Relaxed structures: Mg3ZnO4

A uniaxial stress strained Mg3ZnO4 along [1-100]. Positive strain is tensile. Indices refer to the conventional cell of the ordered crystal (R-3m). On the cubic axes of the simpler crystal in which Mg and Zn aren't told apart, [1-100] is of the type <211>. The atoms and the rest of the lattice relaxed, so that the only stress is the imposed one.

Mg3ZnO4 (R-3m), -1.6% uniaxial strain along [1-100], relaxed in r2SCAN (VASP):
{"group": "C2/m", "cell": {"a": 5.083, "b": 2.995, "c": 9.908, "beta": 100.08}, "sites": [["Mg", "2a", 0, 0, 0], ["Mg", "4i", 0.2497, 0.5, 0.2484], ["O", "4i", 0.1247, 0, 0.3699], ["O", "4i", 0.1251, 0.5, 0.8759], ["Zn", "2d", 0, 0.5, 0.5]]}

Mg3ZnO4 (R-3m), -1.6% uniaxial strain along [1-100], relaxed in PBEsol (VASP):
{"group": "C2/m", "cell": {"a": 5.099, "b": 3.005, "c": 9.923, "beta": 100.08}, "sites": [["Mg", "2a", 0, 0, 0], ["Mg", "4i", 0.2499, 0.5, 0.249], ["O", "4i", 0.125, 0.5, 0.8756], ["O", "4i", 0.125, 0, 0.3706], ["Zn", "2d", 0, 0.5, 0.5]]}

Mg3ZnO4 (R-3m), -0.8% uniaxial strain along [1-100], relaxed in r2SCAN (VASP):
{"group": "C2/m", "cell": {"a": 5.125, "b": 2.989, "c": 9.893, "beta": 100.07}, "sites": [["Mg", "2a", 0, 0, 0], ["Mg", "4i", 0.2496, 0.5, 0.2485], ["O", "4i", 0.124, 0, 0.37], ["O", "4i", 0.1252, 0.5, 0.8758], ["Zn", "2d", 0, 0.5, 0.5]]}

Mg3ZnO4 (R-3m), -0.8% uniaxial strain along [1-100], relaxed in PBEsol (VASP):
{"group": "C2/m", "cell": {"a": 5.14, "b": 2.998, "c": 9.908, "beta": 100.08}, "sites": [["Mg", "2a", 0, 0, 0], ["Mg", "4i", 0.2498, 0.5, 0.2491], ["O", "4i", 0.1243, 0, 0.3707], ["O", "4i", 0.1251, 0.5, 0.8755], ["Zn", "2d", 0, 0.5, 0.5]]}

Mg3ZnO4 (R-3m), +0.8% uniaxial strain along [1-100], relaxed in r2SCAN (VASP):
{"group": "C2/m", "cell": {"a": 5.207, "b": 2.977, "c": 9.863, "beta": 99.97}, "sites": [["Mg", "2a", 0, 0, 0], ["Mg", "4i", 0.2495, 0.5, 0.2487], ["O", "4i", 0.1227, 0, 0.3702], ["O", "4i", 0.1254, 0.5, 0.8757], ["Zn", "2d", 0, 0.5, 0.5]]}

Mg3ZnO4 (R-3m), +0.8% uniaxial strain along [1-100], relaxed in PBEsol (VASP):
{"group": "C2/m", "cell": {"a": 5.223, "b": 2.985, "c": 9.877, "beta": 99.99}, "sites": [["Mg", "2a", 0, 0, 0], ["Mg", "4i", 0.2496, 0.5, 0.2493], ["O", "4i", 0.1228, 0, 0.3709], ["O", "4i", 0.1253, 0.5, 0.8754], ["Zn", "2d", 0, 0.5, 0.5]]}

Mg3ZnO4 (R-3m), +1.6% uniaxial strain along [1-100], relaxed in r2SCAN (VASP):
{"group": "C2/m", "cell": {"a": 5.249, "b": 2.971, "c": 9.848, "beta": 99.88}, "sites": [["Mg", "2a", 0, 0, 0], ["Mg", "4i", 0.2494, 0.5, 0.2488], ["O", "4i", 0.1219, 0, 0.3703], ["O", "4i", 0.1255, 0.5, 0.8757], ["Zn", "2d", 0, 0.5, 0.5]]}

Mg3ZnO4 (R-3m), +1.6% uniaxial strain along [1-100], relaxed in PBEsol (VASP):
{"group": "C2/m", "cell": {"a": 5.264, "b": 2.979, "c": 9.861, "beta": 99.9}, "sites": [["Mg", "2a", 0, 0, 0], ["Mg", "4i", 0.2495, 0.5, 0.2494], ["O", "4i", 0.122, 0, 0.371], ["O", "4i", 0.1254, 0.5, 0.8754], ["Zn", "2d", 0, 0.5, 0.5]]}

Mg3ZnO4 (R-3m), +1.6% uniaxial strain along [1-100], other dimensions held, relaxed in r2SCAN (VASP):
{"group": "C2/m", "cell": {"a": 5.249, "b": 2.983, "c": 9.883, "beta": 100.2}, "sites": [["Mg", "2a", 0, 0, 0], ["Mg", "4i", 0.2499, 0.5, 0.2488], ["O", "4i", 0.1231, 0, 0.3704], ["O", "4i", 0.1252, 0.5, 0.8757], ["Zn", "2d", 0, 0.5, 0.5]]}

Mg3ZnO4 (R-3m), +1.6% uniaxial strain along [1-100], other dimensions held, relaxed in PBEsol (VASP):
{"group": "C2/m", "cell": {"a": 5.264, "b": 2.992, "c": 9.898, "beta": 100.21}, "sites": [["Mg", "2a", 0, 0, 0], ["Mg", "4i", 0.2499, 0, 0.7506], ["O", "4i", 0.1232, 0, 0.3711], ["O", "4i", 0.1251, 0.5, 0.8754], ["Zn", "2d", 0, 0.5, 0.5]]}
